Relaxed structures: In2SeS

In In2SeS, every In atom was replaced by Al or Ga. Each began in the structure of In2SeS, and the atoms and the lattice relaxed within its symmetry.

Ga2SeS (P-6m2), relaxed in PBE+D3(BJ) (VASP):
{"group": "P-6m2", "cell": {"a": 3.681, "c": 15.574}, "sites": [["Ga", "2g", 0, 0, 0.0783], ["Ga", "2i", "2/3", "1/3", 0.4213], ["S", "2g", 0, 0, 0.3542], ["Se", "2h", "1/3", "2/3", 0.1567]]}
